Computed properties of LiCo2O4 (Imma)

LiCo2O4 was modelled from LiMn2O4 (Imma; itself made from LiTi2O4 by substitution) by replacing Mn by Co.

How was it computed?
PBEsol: plane-wave DFT (our DFT code), gave the structure
PBE+U: plane-wave DFT (VASP; U = 3.9 eV on Mn d, U = 3.32 eV on Co d), at the PBEsol geometry
PET-OMat-S: machine-learned potential, relaxed for itself

Computing times, on virtual CPUs of a shared Intel Xeon (Granite Rapids) server
Method | k-points | One run
PBEsol (our DFT code) | 8×8×8 | 2.7 min on 4 CPUs
PBE+U (VASP) | 8×8×8 | not given
r2SCAN (our DFT code) | 8×8×8 | 1.7 min on 6 CPUs
HSE03 (our DFT code) | 4×4×4 | 4 min on 6 CPUs
PET-OMat-S | n/a | 1 s on 1 CPU
One run is the wall time to compute the 14-atom cell from scratch, at fixed geometry with those k-points, plus any analysis of its bands, orbitals and charges, which differs between methods.

PBEsol often misses the gap of magnetic compounds like this one. Bulk LiCo2O4 was computed with parallel spins. At its relaxed geometry under PBEsol, the lower of two antiparallel starts ends about 75 meV per magnetic atom lower, so the moment, gap and stability given are not the ground state's.

What does the calculation predict?
Property | Method and value
Formation energy (eV/atom) | PBEsol gives −1.206
Spin moment per atom (μB) | PBEsol gives 0.49, PBE+U gives 0.71
Volume per atom (Å³) | PBEsol gives 8.95, PET-OMat-S gives 9.44
Bulk modulus (GPa) | PET-OMat-S gives 121

It has no band gap in PBEsol, and the states at the Fermi level are mainly Co d and O p.

What has been measured?
A sample of this composition has been made, with a cell that fits P2/m (Motohashi et al., 2009).

What is known of its stability?
At 0 K, PET-OMat-S finds no imaginary vibration at the zone centre.

Where are the atoms?
data_LiCo2O4
_symmetry_space_group_name_H-M 'Imma'
_symmetry_Int_Tables_number 74
_cell_length_a 5.579
_cell_length_b 5.63
_cell_length_c 7.976
_cell_angle_alpha 90
_cell_angle_beta 90
_cell_angle_gamma 90
loop_
_atom_site_label
_atom_site_fract_x
_atom_site_fract_y
_atom_site_fract_z
Li1 0.25 0.25 0.25
O1 0.2274 0.75 0.0007
O2 0 0 0.2295
Co1 0 0.25 0.6363
Co2 0 0 0